Relaxed structures from a DFT study of interstitial W in CeO2 (Fm-3m)

They can include metastable forms and reference structures, such as a clean host or a free molecule. Learned potentials proposed many of the starting structures, and made any amorphous part.

A periodic cell (Ce20O40W, charge +4, atomic moments summing to 1.9 μB), relaxed in r2SCAN:
61
Lattice="-2.7188 5.4377 8.1565 8.1565 5.4377 2.7188 -8.1565 5.4377 -2.7188" pbc="T T T"
O -4.081 4.1 -1.354
O -6.765 6.772 -1.358
O -4.067 6.793 -1.348
Ce -2.719 2.715 -0.003
Ce -5.424 5.447 0.007
Ce -2.718 8.159 -0.003
O -4.064 4.082 1.345
O -1.356 4.099 1.348
O -1.371 6.792 1.342
O -1.361 9.52 1.341
O 1.385 4.093 1.354
O 4.08 4.082 1.372
O -4.069 6.775 1.36
O 1.327 6.772 1.352
O 4.071 6.775 1.378
O -4.057 9.536 1.364
O 1.334 9.531 1.359
O -6.92 6.932 1.496
Ce 0.017 2.715 2.487
Ce -2.709 5.426 2.702
Ce 2.726 5.418 2.734
W -8.157 8.158 2.716
Ce -5.208 8.158 2.733
Ce -0.038 8.156 2.677
Ce -2.7 10.894 2.71
O -9.417 9.404 3.96
O -6.937 9.379 3.952
O -4.081 12.218 4.05
O -4.076 6.78 4.1
O -1.383 6.794 4.053
O 1.379 6.809 4.051
O 4.094 6.791 4.074
O 6.805 6.775 4.053
O -4.084 9.539 4.108
O -1.383 9.504 4.056
O 1.381 9.518 4.051
O -1.219 3.941 4.199
O 1.261 3.967 4.191
O -1.244 12.345 4.174
Ce 0 5.668 5.435
Ce 2.758 8.157 5.396
Ce 0.001 10.644 5.435
Ce -5.447 10.864 5.449
Ce -2.95 13.596 5.417
Ce -2.757 8.156 5.473
O 1.244 12.344 6.697
O -1.235 12.37 6.654
O -4.093 6.791 6.795
O -1.379 6.808 6.818
O 1.384 6.794 6.816
O -4.092 9.519 6.805
O -1.381 9.517 6.819
O 1.384 9.503 6.813
O 4.084 9.539 6.762
O -4.087 12.212 6.791
Ce -2.732 10.885 8.143
Ce 0.039 8.156 8.191
Ce 2.7 10.893 8.16
Ce -0.017 13.59 8.385
O 4.057 9.536 9.505
Ce 5.431 10.855 10.854

A periodic cell (Ce20O40W, charge +2), relaxed in r2SCAN:
61
Lattice="-2.7188 5.4377 8.1565 8.1565 5.4377 2.7188 -8.1565 5.4377 -2.7188" pbc="T T T"
O -6.769 6.775 -1.367
O -4.077 4.102 -1.341
O -4.079 6.797 -1.349
Ce -2.72 2.718 -0.004
Ce -5.435 5.453 0.018
Ce -2.719 8.155 -0.002
O -1.36 4.101 1.335
O -1.36 6.795 1.342
O -1.359 9.516 1.342
O -4.064 4.078 1.357
O 1.387 4.098 1.351
O 4.079 4.077 1.371
O -4.057 6.772 1.356
O 1.331 6.775 1.362
O 4.079 6.772 1.378
O -4.056 9.54 1.356
O 1.331 9.537 1.362
O -6.886 6.893 1.458
Ce 0.012 2.719 2.542
Ce -2.7 5.42 2.714
Ce 2.721 5.42 2.736
W -8.157 8.156 2.715
Ce -5.261 8.156 2.727
Ce -0.026 8.156 2.687
Ce -2.698 10.892 2.714
O -9.427 9.419 3.975
O -6.899 9.418 3.986
O -1.381 9.506 4.05
O -4.084 12.213 4.047
O -4.073 6.775 4.103
O -1.38 6.805 4.05
O 1.384 6.805 4.055
O 4.092 6.796 4.077
O 6.796 6.772 4.053
O -4.073 9.537 4.104
O 1.384 9.506 4.054
O -1.258 3.981 4.164
O 1.272 3.981 4.177
O -1.258 12.33 4.164
Ce -0.001 5.613 5.434
Ce 2.748 8.157 5.408
Ce 0 10.696 5.435
Ce -5.458 10.857 5.437
Ce -2.894 13.594 5.423
Ce -2.747 8.155 5.461
O -1.27 12.331 6.692
O 1.258 12.331 6.705
O -4.091 6.796 6.794
O -1.384 6.805 6.815
O 1.381 6.805 6.819
O -4.091 9.515 6.794
O -1.385 9.506 6.816
O 1.381 9.506 6.819
O 4.073 9.537 6.767
O -4.099 12.21 6.795
Ce -2.72 10.892 8.133
Ce 0.027 8.157 8.181
Ce 2.698 10.893 8.155
Ce -0.011 13.593 8.331
O 4.057 9.539 9.514
Ce 5.437 10.856 10.852

A periodic cell (Ce20O40W, charge +6), relaxed in r2SCAN:
61
Lattice="-2.7188 5.4377 8.1565 8.1565 5.4377 2.7188 -8.1565 5.4377 -2.7188" pbc="T T T"
O -6.729 6.714 -1.341
Ce -5.358 5.367 -0.08
Ce -2.718 2.667 -0.022
Ce -0.061 5.4 0.034
Ce -2.739 8.173 0.016
O 1.358 4.033 1.318
O -4.05 4.062 1.272
O 1.305 6.724 1.294
O -4.162 6.758 1.346
O -1.425 6.789 1.344
O -1.333 9.518 1.331
O 1.382 9.459 1.31
O -1.367 4.075 1.38
O 4.035 4.064 1.398
O -4.038 9.503 1.403
O 4.045 6.76 1.473
O -7.1 7.122 1.705
Ce 0.011 2.643 2.327
Ce -0.042 8.191 2.638
W -8.261 8.33 2.561
Ce -2.739 5.461 2.656
Ce -2.676 10.92 2.72
Ce 2.699 5.376 2.775
Ce -5.168 8.138 2.764
O -7.126 9.17 3.797
O -9.561 9.576 3.884
O 6.828 6.747 3.958
O -3.991 6.823 4.049
O -1.366 6.795 4.035
O 1.377 6.923 4.026
O 1.396 9.633 4.016
O -1.361 12.366 4.01
O 1.276 4.103 4.12
O 4.106 6.768 4.118
O -1.367 9.5 4.074
O -4.132 9.551 4.131
O -4.131 12.24 4.077
O -1.162 3.927 4.193
Ce -0.002 5.855 5.42
Ce 2.784 8.17 5.352
Ce -3.072 13.607 5.402
Ce -2.755 8.194 5.478
Ce 0.041 10.613 5.457
Ce -5.396 10.887 5.49
O -1.009 12.581 6.444
O -4.075 6.787 6.745
O -6.772 9.495 6.7
O 4.118 9.556 6.718
O 1.396 6.705 6.818
O -1.349 6.936 6.819
O 1.381 9.384 6.763
O -4.083 9.511 6.844
O -1.371 9.649 6.82
O -6.728 12.212 6.8
O -4.014 12.204 6.803
O 1.45 12.114 6.926
Ce 0.076 8.168 8.2
Ce 2.691 10.896 8.16
Ce 0.024 13.487 8.408
O 3.996 9.501 9.503
Ce 5.458 10.811 10.775

A periodic cell (Ce20O40W, charge +3, atomic moments summing to 0.9 μB), relaxed in r2SCAN:
61
Lattice="-2.7188 5.4377 8.1565 8.1565 5.4377 2.7188 -8.1565 5.4377 -2.7188" pbc="T T T"
O -6.767 6.774 -1.363
O -4.078 4.101 -1.346
O -4.071 6.794 -1.35
Ce -2.72 2.716 -0.003
Ce -5.429 5.453 0.01
Ce -2.717 8.158 -0.004
O -4.066 4.08 1.349
O -1.359 4.1 1.341
O -1.367 6.793 1.344
O -1.362 9.518 1.343
O 1.387 4.096 1.354
O 4.081 4.08 1.37
O -4.062 6.774 1.357
O 1.329 6.774 1.357
O 4.077 6.773 1.376
O -4.058 9.537 1.358
O 1.332 9.535 1.359
O -6.907 6.905 1.48
Ce 0.012 2.716 2.533
Ce -2.705 5.42 2.707
Ce 2.727 5.418 2.733
W -8.157 8.156 2.716
Ce -5.254 8.157 2.728
Ce -0.033 8.156 2.671
Ce -2.702 10.894 2.708
O -9.414 9.416 3.963
O -6.92 9.407 3.965
O -4.081 12.216 4.048
O -4.075 6.777 4.102
O -1.382 6.804 4.053
O 1.379 6.809 4.052
O 4.091 6.793 4.073
O 6.798 6.775 4.055
O -4.078 9.537 4.106
O -1.382 9.502 4.054
O 1.38 9.508 4.052
O -1.236 3.97 4.186
O 1.258 3.978 4.19
O -1.246 12.334 4.177
Ce 0 5.664 5.435
Ce 2.762 8.156 5.401
Ce 0 10.648 5.435
Ce -5.452 10.859 5.444
Ce -2.902 13.595 5.424
Ce -2.761 8.156 5.468
O -1.248 12.342 6.671
O 1.246 12.333 6.694
O -4.091 6.794 6.797
O -1.38 6.81 6.817
O 1.383 6.804 6.815
O -4.091 9.517 6.801
O -1.38 9.507 6.818
O 1.382 9.502 6.814
O 4.078 9.536 6.764
O -4.093 12.21 6.793
Ce -2.728 10.891 8.14
Ce -2.726 16.293 8.137
Ce 0.034 8.155 8.197
Ce 2.703 10.893 8.161
Ce -0.012 13.592 8.338
O 4.059 9.538 9.511

A periodic cell (Ce20O40W, charge +5, atomic moments summing to 0.9 μB), relaxed in r2SCAN:
61
Lattice="-2.7188 5.4377 8.1565 8.1565 5.4377 2.7188 -8.1565 5.4377 -2.7188" pbc="T T T"
O -6.735 6.729 -1.341
Ce -5.372 5.375 -0.072
Ce -2.714 2.675 -0.023
Ce -0.045 5.41 0.014
Ce -2.746 8.162 0.02
O -4.049 4.062 1.284
O -1.364 4.085 1.345
O 1.376 4.06 1.319
O 1.312 6.744 1.286
O -4.154 6.754 1.344
O -1.412 6.792 1.346
O -1.349 9.518 1.333
O 1.37 9.48 1.295
O 4.049 4.061 1.396
O -4.073 9.503 1.394
O 4.049 6.759 1.469
O -7.088 7.046 1.722
Ce 0.01 2.674 2.382
W -8.312 8.356 2.539
Ce -0.031 8.198 2.633
Ce -2.725 5.456 2.672
Ce -2.698 10.905 2.711
Ce 2.71 5.388 2.752
Ce -5.232 8.112 2.773
O -7.076 9.21 3.807
O -9.509 9.489 3.879
O 6.82 6.743 3.981
O -1.347 6.849 4.039
O 1.391 6.892 4.018
O 1.4 9.594 4.015
O -1.361 12.446 4.041
O 1.213 4.049 4.103
O -3.975 6.806 4.056
O 4.109 6.769 4.111
O -4.128 9.537 4.124
O -1.369 9.547 4.062
O -4.123 12.217 4.066
O -1.223 4.039 4.171
Ce 0.006 5.86 5.415
Ce 2.784 8.171 5.363
Ce -3.039 13.596 5.403
Ce -2.752 8.197 5.463
Ce 0.049 10.635 5.465
Ce -5.409 10.877 5.473
O -1.008 12.481 6.476
O -6.774 9.5 6.717
O 4.095 9.543 6.718
O 1.395 6.733 6.814
O -4.069 6.791 6.761
O -1.358 6.889 6.82
O 1.378 9.399 6.776
O -4.081 9.515 6.82
O -1.37 9.597 6.819
O -6.743 12.208 6.799
O -4.039 12.197 6.805
O 1.495 12.134 6.951
Ce 0.064 8.163 8.2
Ce 2.711 10.887 8.169
Ce 0.035 13.502 8.343
O 4.022 9.508 9.522
Ce 5.448 10.825 10.799

A periodic cell (Ce20O40W, charge +6), relaxed in r2SCAN:
61
Lattice="-2.7188 5.4377 8.1565 8.1565 5.4377 2.7188 -8.1565 5.4377 -2.7188" pbc="T T T"
O -6.73 6.724 -1.319
Ce -5.366 5.384 -0.057
Ce -2.718 2.67 -0.003
Ce -0.064 5.397 0.047
Ce -2.727 8.185 0.009
O 1.347 4.032 1.327
O -4.058 4.07 1.285
O 1.296 6.727 1.311
O -1.43 6.79 1.348
O -1.32 9.518 1.335
O -1.371 4.078 1.418
O 4.031 4.073 1.395
O -4.156 6.77 1.35
O -4.004 9.515 1.404
O 1.38 9.466 1.364
O 4.043 6.767 1.471
O -7.086 7.111 1.695
Ce 0.013 2.653 2.378
Ce -2.753 5.466 2.661
W -8.202 8.241 2.666
Ce -0.055 8.171 2.657
Ce -2.663 10.925 2.734
Ce 2.699 5.374 2.79
Ce -5.133 8.172 2.754
O -7.112 9.205 3.816
O -1.379 6.738 4.045
O 6.834 6.763 3.973
O 1.364 6.916 4.045
O -9.556 9.551 3.979
O 1.391 9.624 4.038
O -1.355 12.268 4.022
O 1.354 4.108 4.127
O -4.016 6.827 4.061
O 4.105 6.778 4.128
O -1.374 9.444 4.086
O -4.127 9.562 4.148
O -4.127 12.255 4.093
O -1.094 3.838 4.285
Ce -0.001 5.819 5.434
Ce 2.778 8.162 5.37
Ce 0.016 10.57 5.449
Ce -3.058 13.623 5.414
Ce -2.761 8.17 5.496
Ce -5.396 10.9 5.501
O -1.057 12.552 6.47
O -6.778 9.509 6.719
O 4.123 9.566 6.727
O 1.391 6.706 6.827
O -4.091 6.787 6.752
O -1.353 6.918 6.828
O 1.382 9.401 6.782
O -1.38 9.629 6.831
O -6.727 12.222 6.811
O -4.008 12.212 6.812
O -4.088 9.511 6.864
O 1.389 12.174 6.892
Ce -2.7 16.247 8.075
Ce 0.067 8.16 8.21
Ce 2.67 10.915 8.152
Ce 0 13.514 8.461
O 3.987 9.515 9.491

A periodic cell (Ce20O40W, charge +5, atomic moments summing to 0.9 μB), relaxed in r2SCAN:
61
Lattice="-2.7188 5.4377 8.1565 8.1565 5.4377 2.7188 -8.1565 5.4377 -2.7188" pbc="T T T"
O -6.734 6.747 -1.322
Ce -2.718 2.687 -0.003
Ce -5.387 5.401 -0.036
Ce -0.05 5.401 0.029
Ce -2.719 8.185 -0.002
O -4.065 4.083 1.304
O 1.353 4.061 1.321
O 1.296 6.748 1.317
O -4.126 6.779 1.343
O -1.412 6.79 1.343
O -1.322 9.517 1.331
O -1.374 4.095 1.403
O 4.042 4.079 1.382
O 4.052 6.772 1.438
O -3.998 9.538 1.383
O 1.367 9.498 1.392
O -7.066 6.981 1.649
Ce 0.013 2.684 2.449
Ce -2.75 5.472 2.666
W -8.159 8.161 2.714
Ce -5.173 8.188 2.73
Ce -0.046 8.153 2.657
Ce -2.672 10.929 2.724
Ce 2.711 5.382 2.764
O -7.088 9.331 3.809
O -1.383 6.766 4.047
O 6.825 6.77 3.994
O -1.356 12.319 4.044
O 1.385 3.995 4.082
O -4.04 6.812 4.067
O 4.104 6.794 4.113
O 1.369 6.856 4.051
O -9.544 9.432 4.069
O -1.383 9.457 4.066
O 1.389 9.547 4.05
O -4.118 9.563 4.139
O -4.115 12.249 4.083
O -1.071 3.896 4.341
Ce 0 5.777 5.435
Ce 2.778 8.159 5.388
Ce 0.001 10.538 5.435
Ce -2.985 13.626 5.422
Ce -2.777 8.16 5.48
Ce -5.406 10.909 5.485
O -1.09 12.418 6.501
O -6.783 9.531 6.748
O 4.118 9.563 6.73
O -4.103 6.794 6.757
O 1.384 6.765 6.824
O -1.369 6.856 6.819
O -4.091 9.52 6.847
O -1.388 9.548 6.819
O 1.384 9.455 6.803
O -6.744 12.228 6.807
O -4.031 12.216 6.809
O 1.358 12.315 6.826
Ce 2.672 10.93 8.146
Ce -2.71 16.256 8.105
Ce 0.046 8.153 8.212
Ce -0.013 13.559 8.418
O 3.998 9.539 9.486

A periodic cell (Ce39O78W, charge +4, atomic moments summing to 1.9 μB), relaxed in r2SCAN:
118
Lattice="-8.1565 5.4377 8.1565 -8.1565 -8.1565 5.4377 8.1565 5.4377 8.1565" pbc="T T T"
O -1.372 -1.347 1.376
Ce -2.7 -0.024 2.701
O -4.076 -4.08 4.079
O -4.057 -1.364 4.065
O -1.358 -1.364 4.082
O -1.358 1.34 4.053
O 1.358 1.362 4.074
O -4.211 1.491 4.214
Ce -2.699 -2.743 5.44
Ce -5.438 -0.24 5.439
Ce 0.027 -0.025 5.436
W -5.438 2.718 5.438
Ce -2.479 2.718 5.439
Ce 2.719 2.718 5.438
Ce -5.439 -5.408 5.454
O -6.665 1.492 6.666
O -4.194 1.476 6.684
O -4.211 3.945 6.662
O -6.682 3.962 6.679
O -6.796 -6.788 6.792
O -6.795 -4.074 6.801
O -4.082 -4.075 6.801
O -6.821 -1.36 6.824
O -4.057 -1.367 6.821
O -1.347 -1.376 6.811
O -1.349 1.336 6.814
O 1.362 1.356 6.794
O -1.358 4.097 6.825
O 1.357 4.073 6.801
O 4.075 4.074 6.801
Ce -8.13 -5.438 8.132
Ce 2.719 5.396 8.137
Ce -5.438 -2.741 8.197
Ce -8.176 -0.019 8.179
Ce -2.706 -0.012 8.175
Ce 0.027 2.717 8.183
Ce -5.439 2.719 8.395
O -9.506 -4.057 9.5
O -6.795 -4.076 9.521
O -4.077 -4.075 9.519
O -6.801 -1.357 9.526
O -4.08 -1.355 9.526
O -9.505 -1.344 9.504
O -1.374 -1.341 9.498
O -6.821 1.346 9.52
O -4.059 1.348 9.525
O -9.518 1.362 9.52
O -1.36 1.367 9.52
O 1.362 1.353 9.512
O -6.818 4.101 9.522
O -4.056 4.104 9.516
O -1.344 4.095 9.535
O 1.36 4.067 9.524
O 4.082 4.066 9.52
Ce -8.13 -2.696 10.878
Ce -2.745 -2.695 10.876
Ce -10.856 0.022 10.874
Ce -5.438 -0.017 10.907
Ce -0.021 0.023 10.873
Ce -8.178 2.72 10.899
Ce -2.698 2.722 10.899
Ce 2.719 2.687 10.86
Ce -0.013 5.418 10.865
Ce -5.438 5.477 10.896
O -12.214 -1.356 12.25
O -9.515 -1.356 12.231
O -6.795 -1.365 12.241
O -4.079 -1.365 12.242
O -1.359 -1.357 12.227
O -9.517 1.358 12.236
O -6.8 1.359 12.236
O -4.076 1.359 12.237
O -1.359 1.359 12.235
O 1.357 1.359 12.235
O -6.794 4.081 12.231
O -4.08 4.081 12.229
O -1.359 4.075 12.244
O 1.34 4.067 12.223
O -4.081 6.8 12.232
O -1.369 6.78 12.212
O 1.474 6.911 12.353
Ce -10.858 -2.697 13.613
Ce -0.013 -2.701 13.606
Ce -8.177 -0.003 13.572
Ce -2.697 -0.004 13.572
Ce -5.438 2.735 13.565
Ce -0.021 2.695 13.597
Ce -2.746 5.411 13.594
Ce -0.24 8.155 13.594
O -9.529 -1.373 14.938
O -6.817 -1.385 14.948
O -1.344 -1.378 14.934
O -12.232 -1.35 14.95
O -9.517 1.355 14.95
O -4.059 1.37 14.944
O -6.8 4.074 14.944
O -4.079 4.072 14.945
O -4.077 6.792 14.95
O -4.055 -1.387 14.955
O -6.819 1.371 14.951
O -1.36 1.351 14.952
O -1.373 4.059 14.97
O -1.363 6.771 14.973
O -1.369 9.531 14.977
Ce -5.437 -0.002 16.075
Ce -10.903 0.001 16.289
Ce -8.175 2.736 16.29
Ce -2.706 2.729 16.295
Ce -5.438 5.457 16.273
Ce -2.747 8.153 16.338
O -6.822 4.077 17.647
O -4.058 4.083 17.649
O -9.519 1.385 17.654
O -4.082 6.792 17.669
O -6.664 1.224 17.803
O -4.194 1.242 17.787
Ce -5.438 2.957 19.031
O -6.817 4.087 20.403

A periodic cell (Ce39O78W, charge +2), relaxed in r2SCAN:
118
Lattice="-8.1565 5.4377 8.1565 -8.1565 -8.1565 5.4377 8.1565 5.4377 8.1565" pbc="T T T"
O -1.373 -1.348 1.376
Ce -2.713 -0.003 2.716
O -4.075 -4.079 4.078
O -4.057 -1.371 4.062
O -1.357 -1.363 4.086
O -1.345 1.341 4.054
O 1.363 1.361 4.076
O -4.176 1.457 4.178
Ce -5.437 -5.416 5.449
Ce -2.701 -2.733 5.443
Ce -5.437 -0.176 5.44
Ce 0.019 -0.021 5.44
W -5.437 2.719 5.438
Ce -2.542 2.719 5.438
Ce 2.72 2.719 5.438
O -6.698 1.458 6.7
O -4.176 1.459 6.7
O -6.699 3.98 6.698
O -4.175 3.981 6.697
O -6.795 -6.791 6.795
O -6.794 -4.079 6.799
O -4.08 -4.079 6.799
O -6.82 -1.371 6.821
O -4.054 -1.372 6.82
O -1.345 -1.375 6.808
O -1.345 1.335 6.815
O 1.363 1.358 6.795
O -1.346 4.097 6.822
O 1.363 4.076 6.798
O 4.075 4.077 6.798
Ce -8.138 -5.44 8.136
Ce 2.719 5.41 8.141
Ce -5.437 -2.734 8.183
Ce -8.161 -0.003 8.16
Ce -2.713 -0.003 8.159
Ce 0.019 2.721 8.177
Ce -2.713 5.441 8.16
Ce -5.437 2.721 8.332
O -9.501 -4.054 9.497
O -6.794 -4.077 9.518
O -4.08 -4.077 9.517
O -6.795 -1.357 9.521
O -4.08 -1.357 9.522
O -9.502 -1.344 9.505
O -1.373 -1.343 9.504
O -6.818 1.343 9.528
O -4.057 1.343 9.528
O -9.517 1.368 9.519
O -1.358 1.368 9.52
O 1.362 1.36 9.514
O -6.819 4.102 9.527
O -4.056 4.102 9.528
O -1.345 4.089 9.532
O 1.361 4.072 9.518
O 4.077 4.072 9.517
Ce -8.138 -2.698 10.873
Ce -2.737 -2.698 10.873
Ce -10.858 0.014 10.87
Ce -5.437 -0.011 10.897
Ce -0.017 0.015 10.87
Ce -8.173 2.724 10.89
Ce -2.702 2.724 10.89
Ce 2.719 2.697 10.864
Ce -0.005 5.434 10.872
Ce -5.437 5.465 10.89
O -9.514 -1.356 12.226
O -6.795 -1.362 12.235
O -4.08 -1.362 12.235
O -1.361 -1.355 12.227
O -9.515 1.359 12.235
O -6.799 1.359 12.234
O -4.075 1.359 12.235
O -1.359 1.359 12.234
O 1.357 1.359 12.235
O -6.794 4.08 12.235
O -4.08 4.08 12.235
O -1.361 4.074 12.242
O 1.339 4.066 12.218
O -4.081 6.799 12.234
O -1.372 6.778 12.21
O -12.214 -1.348 12.252
O 1.457 6.894 12.335
Ce -0.005 -2.716 13.597
Ce -8.173 -0.006 13.579
Ce -2.701 -0.006 13.579
Ce -5.437 2.73 13.572
Ce -0.017 2.704 13.599
Ce -2.736 5.417 13.596
Ce -0.176 8.156 13.594
O -9.53 -1.371 14.937
O -6.819 -1.384 14.941
O -4.055 -1.383 14.942
O -1.345 -1.371 14.937
O -9.517 1.351 14.949
O -6.818 1.375 14.942
O -4.057 1.375 14.941
O -1.358 1.351 14.95
O -6.794 4.076 14.947
O -4.079 4.076 14.948
O -12.236 -1.354 14.951
O -1.372 4.062 14.964
O -4.08 6.796 14.951
O -1.373 6.773 14.973
O -1.373 9.535 14.978
Ce -5.437 -0.003 16.137
Ce -10.893 -0.002 16.292
Ce -8.161 2.722 16.31
Ce -2.713 2.722 16.31
Ce -5.437 5.453 16.286
Ce -2.736 8.159 16.333
O -6.82 4.09 17.649
O -4.055 4.09 17.648
O -9.53 1.384 17.654
O -4.08 6.798 17.67
O -6.699 1.26 17.769
O -4.176 1.26 17.77
Ce -5.437 2.894 19.029
O -6.818 4.09 20.407

A periodic cell (Ce39O78W, charge +6), relaxed in r2SCAN:
118
Lattice="-8.1565 5.4377 8.1565 -8.1565 -8.1565 5.4377 8.1565 5.4377 8.1565" pbc="T T T"
O -1.322 -1.381 1.326
Ce -2.616 -0.088 2.625
O -1.318 -1.388 4.03
O -1.448 1.317 4.042
O 1.309 1.358 4.048
O -4.074 -4.057 4.079
O -4.025 -1.275 4.063
O -4.402 1.679 4.437
Ce -2.691 -2.735 5.423
Ce 0.042 -0.024 5.407
Ce 2.71 2.714 5.423
Ce -5.444 -5.364 5.479
Ce -5.384 -0.261 5.495
Ce -2.44 2.669 5.491
O -6.416 1.702 6.472
O -4.401 3.732 6.484
O -6.778 -6.782 6.768
O -4.094 -4.091 6.806
O -6.809 -4.038 6.809
O -4.086 -1.458 6.801
O -1.357 -1.353 6.765
O -6.827 -1.27 6.847
O -1.228 1.372 6.787
O 1.419 1.361 6.782
O 1.313 4.07 6.812
O 4.029 4.066 6.789
O -3.929 1.241 6.928
O -1.448 4.099 6.86
Ce -8.147 -5.44 8.124
Ce 2.719 5.374 8.114
Ce -5.452 -2.74 8.215
Ce -8.241 -0.1 8.247
Ce -2.704 0 8.177
Ce 0.04 2.732 8.203
Ce -5.375 2.672 8.423
O -6.813 1.319 9.43
O -4.017 4.106 9.433
O -9.511 -4.107 9.54
O -6.798 -4.089 9.524
O -4.07 -4.066 9.518
O -9.542 -1.388 9.542
O -6.838 -1.387 9.545
O -4.108 -1.35 9.539
O -1.372 -1.332 9.483
O -9.529 1.331 9.532
O -1.357 1.41 9.527
O 1.362 1.361 9.512
O -6.764 4.073 9.488
O 1.392 4.081 9.549
O 4.115 4.059 9.502
O -4.077 1.377 9.621
O -1.304 4.142 9.573
Ce -8.142 -2.716 10.894
Ce -2.765 -2.67 10.871
Ce -10.849 0.048 10.885
Ce -5.435 -0.03 10.917
Ce -0.034 0.065 10.863
Ce -8.148 2.712 10.864
Ce -2.677 2.739 10.909
Ce 2.718 2.71 10.863
Ce -5.44 5.487 10.866
Ce 0.026 5.46 10.906
O -6.789 -1.37 12.22
O -1.339 -1.355 12.197
O 1.362 -1.245 12.231
O -9.508 1.363 12.221
O -6.792 1.362 12.199
O -4.058 1.36 12.249
O -1.348 1.373 12.243
O 1.354 1.414 12.241
O -6.77 4.085 12.197
O -4.064 4.088 12.192
O -4.133 6.8 12.226
O -1.46 6.793 12.238
O 1.324 6.961 12.208
O -12.202 -1.381 12.263
O -4.069 -1.365 12.264
O -9.501 -1.338 12.259
O -1.331 4.093 12.276
O 1.388 4.103 12.27
W 2.574 8.339 13.42
Ce -8.183 0.014 13.543
Ce -5.427 2.754 13.523
Ce -2.663 -0.006 13.553
Ce -0.02 2.719 13.611
Ce -2.76 5.388 13.594
Ce -0.399 8.162 13.587
Ce -10.783 -2.633 13.69
O 1.326 9.57 14.77
O -6.793 -1.377 14.867
O -1.31 -1.405 14.903
O -9.528 1.392 14.928
O -6.823 1.385 14.936
O -4.063 1.353 14.881
O -6.816 4.085 14.914
O -4.101 4.055 14.933
O -4.031 6.783 14.941
O -4.028 -1.4 15.003
O -12.211 -1.338 14.959
O -9.496 -1.324 14.972
O -1.371 1.332 14.969
O -1.401 4.03 15.004
O -1.294 6.749 14.984
O -1.457 9.518 14.952
Ce -5.437 -0.009 15.896
Ce -8.219 2.794 16.231
Ce -5.438 5.482 16.244
Ce -10.928 0.024 16.283
Ce -2.747 2.69 16.315
Ce -2.764 8.136 16.339
O -9.503 1.404 17.635
O -6.83 4.081 17.625
O -4.221 1.377 17.662
O -4.07 4.163 17.654
O -4.09 6.817 17.669
O -6.652 1.233 17.784
Ce -5.442 3.142 19.024
Ce -8.13 2.725 21.703

A periodic cell (Ce39O78W, charge +3, atomic moments summing to 0.9 μB), relaxed in r2SCAN:
118
Lattice="-8.1565 5.4377 8.1565 -8.1565 -8.1565 5.4377 8.1565 5.4377 8.1565" pbc="T T T"
O -1.373 -1.345 1.378
Ce -2.706 -0.01 2.709
O -4.073 -4.079 4.079
O -4.06 -1.37 4.067
O -1.359 -1.365 4.085
O -1.354 1.341 4.053
O 1.36 1.362 4.075
O -4.196 1.466 4.195
Ce -2.696 -2.74 5.444
Ce -5.438 -0.23 5.442
Ce 0.019 -0.021 5.438
W -5.438 2.719 5.438
Ce -2.532 2.719 5.438
Ce 2.719 2.719 5.438
Ce -5.438 -5.407 5.456
O -6.679 1.468 6.685
O -4.192 1.466 6.689
O -6.683 3.974 6.685
O -4.196 3.972 6.681
O -6.796 -6.788 6.793
O -6.795 -4.076 6.802
O -4.08 -4.077 6.803
O -6.818 -1.368 6.82
O -4.058 -1.37 6.819
O -1.346 -1.377 6.811
O -1.351 1.336 6.817
O 1.361 1.358 6.793
O -1.355 4.097 6.825
O 1.36 4.075 6.801
O 4.077 4.076 6.801
Ce -8.138 -5.439 8.136
Ce 2.719 5.404 8.141
Ce -5.437 -2.739 8.195
Ce -8.169 -0.009 8.169
Ce -2.708 -0.007 8.167
Ce 0.019 2.72 8.179
Ce -5.438 2.722 8.357
O -9.508 -4.054 9.497
O -6.795 -4.077 9.522
O -4.078 -4.076 9.521
O -6.797 -1.356 9.524
O -4.079 -1.355 9.524
O -9.504 -1.342 9.504
O -1.373 -1.34 9.502
O -6.819 1.345 9.524
O -4.057 1.346 9.525
O -9.516 1.367 9.522
O -1.36 1.368 9.522
O 1.362 1.357 9.511
O -6.82 4.102 9.523
O -4.055 4.103 9.522
O -1.344 4.093 9.535
O 1.36 4.07 9.522
O 4.079 4.07 9.521
Ce -8.138 -2.698 10.876
Ce -2.737 -2.697 10.876
Ce -10.853 0.021 10.87
Ce -5.437 -0.014 10.903
Ce -0.022 0.021 10.87
Ce -8.173 2.725 10.893
Ce -2.702 2.726 10.893
Ce 2.719 2.688 10.858
Ce -0.011 5.429 10.867
Ce -5.437 5.471 10.892
O -9.516 -1.354 12.228
O -6.795 -1.363 12.237
O -4.08 -1.363 12.238
O -1.359 -1.354 12.227
O -12.217 -1.349 12.248
O -9.514 1.359 12.236
O -6.799 1.359 12.235
O -4.075 1.359 12.236
O -1.361 1.359 12.235
O 1.354 1.359 12.236
O -6.795 4.082 12.234
O -4.08 4.082 12.233
O -1.359 4.074 12.243
O 1.342 4.066 12.223
O -4.079 6.8 12.233
O -1.366 6.779 12.21
O 1.473 6.901 12.348
Ce -10.863 -2.709 13.606
Ce -0.011 -2.71 13.603
Ce -8.173 -0.007 13.578
Ce -2.701 -0.007 13.577
Ce -5.437 2.733 13.568
Ce -0.022 2.698 13.601
Ce -2.737 5.416 13.595
Ce -0.187 8.157 13.595
O -12.234 -1.351 14.949
O -9.53 -1.373 14.937
O -6.82 -1.383 14.947
O -4.055 -1.383 14.949
O -1.344 -1.374 14.935
O -9.516 1.352 14.948
O -6.819 1.373 14.947
O -4.058 1.373 14.945
O -1.36 1.351 14.95
O -6.797 4.075 14.946
O -4.078 4.075 14.948
O -4.078 6.796 14.949
O -1.372 4.06 14.967
O -1.366 6.773 14.975
O -1.366 9.534 14.979
Ce -5.438 -0.003 16.113
Ce -10.894 -0.001 16.293
Ce -8.169 2.728 16.302
Ce -2.708 2.726 16.303
Ce -5.438 5.458 16.276
Ce -2.737 8.158 16.334
O -9.522 1.385 17.653
O -6.818 4.088 17.651
O -4.059 4.088 17.651
O -4.081 6.796 17.668
O -6.679 1.25 17.785
O -4.192 1.254 17.782
Ce -5.438 2.949 19.029
O -6.815 4.09 20.403
